Relaxed structures: GeSi9

One point defect at a time was put into GeSi9: Si vacancy (site 3 of 5); Si vacancy (site 5 of 5); Ge interstitial. The perfect cell has 30 atoms. Its lattice was held, and the atoms relaxed.

A neutral Si vacancy (site 3 of 5) in GeSi9 (Imm2), 30-atom cell, relaxed in PBEsol (GPAW):
29
Lattice="-3.868 0 -5.4573 -7.736 0 5.4573 -1.934 9.6547 -2.7286" pbc="T T T"
Si -5.801 3.841 -5.518
Si -5.812 7.628 -5.514
Si -9.665 9.636 -4.179
Si -5.798 9.596 -4.199
Si -5.834 1.965 -4.083
Si -5.784 5.717 -4.104
Si -3.724 5.625 -2.958
Si -3.868 1.927 -2.76
Si -7.726 5.723 -2.712
Ge -3.872 9.609 -2.738
Ge -7.735 9.653 -2.722
Si -7.769 2.017 -2.641
Si -3.833 7.549 -1.487
Si -11.659 7.573 -1.504
Si -3.88 3.845 -1.414
Si -7.733 7.64 -1.372
Si -7.884 3.944 -1.165
Si -11.44 3.966 -1.202
Si -9.714 7.383 -0.075
Ge -9.668 0.092 0.011
Si -5.822 3.887 -0.023
Si -5.769 7.649 -0.046
Si -9.665 4.8 0.676
Si -9.68 9.499 1.251
Si -5.793 1.983 1.389
Si -9.627 2.246 1.396
Si -5.803 5.765 1.389
Si -7.896 5.595 2.533
Si -7.687 1.983 2.829

A neutral Si vacancy (site 5 of 5) in GeSi9 (Imm2), 30-atom cell, relaxed in PBEsol (GPAW):
29
Lattice="-3.868 0 -5.4573 -7.736 0 5.4573 -1.934 9.6547 -2.7286" pbc="T T T"
Si -5.779 3.859 -5.431
Si -5.778 7.703 -5.444
Si -5.772 1.927 -4.076
Si -5.786 5.797 -4.05
Si -7.75 1.915 -2.737
Si -3.844 1.951 -2.716
Si -7.755 5.788 -2.711
Si -3.845 5.796 -2.702
Si -7.832 0 -1.376
Si -3.737 0 -1.402
Si -11.611 3.688 -1.395
Si -7.745 3.853 -1.356
Si -11.603 7.725 -1.368
Si -3.852 3.858 -1.321
Si -7.767 7.73 -1.33
Si -3.838 7.727 -1.347
Ge -9.993 0 -0.136
Ge -1.661 0 -0.081
Ge -5.769 0 -0.035
Si -9.68 3.915 0.01
Si -5.821 3.867 0.017
Si -5.816 7.739 -0.009
Si -9.686 8.09 0.047
Si -9.677 5.966 1.334
Si -9.669 1.93 1.361
Si -5.833 1.925 1.399
Si -5.811 5.802 1.373
Si -7.746 5.74 2.738
Si -7.752 1.565 2.775

A neutral Ge interstitial in GeSi9 (Imm2), 30-atom cell, relaxed in PBEsol (GPAW):
31
Lattice="-3.868 0 -5.4573 -7.736 0 5.4573 -1.934 9.6547 -2.7286" pbc="T T T"
Si -5.796 3.888 -5.437
Si -5.837 7.699 -5.395
Si -5.794 2.003 -4.053
Si -5.806 5.784 -4.038
Ge -11.607 8.36 -3.454
Si -7.724 1.995 -2.708
Si -3.903 1.956 -2.667
Si -7.735 5.761 -2.689
Si -3.863 5.766 -2.708
Si -7.609 0 -1.457
Si -3.863 0 -1.368
Si -11.574 3.781 -1.261
Si -7.75 3.878 -1.28
Si -3.872 3.871 -1.31
Si -7.725 7.671 -1.323
Si -3.86 7.652 -1.324
Si -11.636 7.542 -1.215
Ge -9.673 1.295 -0.726
Si -5.801 3.893 0.039
Si -9.658 7.699 0.016
Si -5.79 7.66 0.021
Ge -5.775 0 0.063
Ge -1.956 0 0.081
Si -9.664 3.997 0.112
Si -5.791 1.984 1.406
Si -5.816 5.777 1.449
Si -9.701 2.113 1.513
Si -9.64 5.874 1.468
Si -7.723 1.955 2.745
Si -7.73 5.658 2.84
Si -7.871 0 4.009
